CaCu4Sb2 (R-3m)

This crystal was modelled from CaCu4As2 (R-3m) by replacing As by Sb.

Structure relaxed by r2SCAN in a DFT program. Relaxed separately: the hybrid HSE06, PBEsol and the machine-learned potential MACE-MPA-0.

Computing times, on virtual CPUs of a shared AMD EPYC server
Method | k-points | One run
r2SCAN | 10×10×10 | 80 s on 1 CPU
PBEsol | 10×10×10 | 64 s on 1 CPU
r2SCAN+SOC | 10×10×10 | 70 s on 4 CPUs
HSE06 | 8×8×8 | 33 s on 12 CPUs
MACE-MPA-0 | n/a | under 1 s on 1 CPU
One run is the wall time to compute the 7-atom cell from scratch, at fixed geometry with those k-points, plus any analysis of its bands, orbitals and charges, which differs between methods.

A machine-learned potential finds that this structure, once disturbed, distorts and gains at least 10 meV per atom. HSE06 tends to make a metal's bands too wide and its moments too large, so a GGA is often nearer to measurement. The density of states is a broadened average over interpolated bands, and can be 20% or more from the value at the Fermi level itself.

The crystal is trigonal (R-3m). Its primitive cell in fractional coordinates:
a, b, c = 4.309, 4.309, 8.361 Å; α, β, γ = 90°, 104.93°, 60°
Ca 0 0 0
Cu 0.717 0.1415 0.5755
Cu 0.283 0.8585 0.4245
Cu 0.1076 0.4462 0.6615
Cu 0.8924 0.5538 0.3385
Sb 0.4971 0.2515 0.2456
Sb 0.5029 0.7485 0.7544

At 0 K, r2SCAN finds no imaginary vibration at the zone centre, though PBEsol finds it unstable against strain.

Formation energy (eV/atom): r2SCAN gives −0.280, HSE06 gives −0.360, PBEsol gives −0.247, MACE-MPA-0 gives −0.237
Volume per atom (Å³): r2SCAN gives 18.33, HSE06 gives 18.78, PBEsol gives 17.80, MACE-MPA-0 gives 18.71
Density of states at E_F (states/eV per atom): r2SCAN gives 0.25, HSE06 gives 0.15, PBEsol gives 0.28
Highest phonon at Γ (cm⁻¹): r2SCAN gives 195, HSE06 gives 189, PBEsol gives 203, MACE-MPA-0 gives 183

It has no band gap in r2SCAN. It has none in HSE06 either.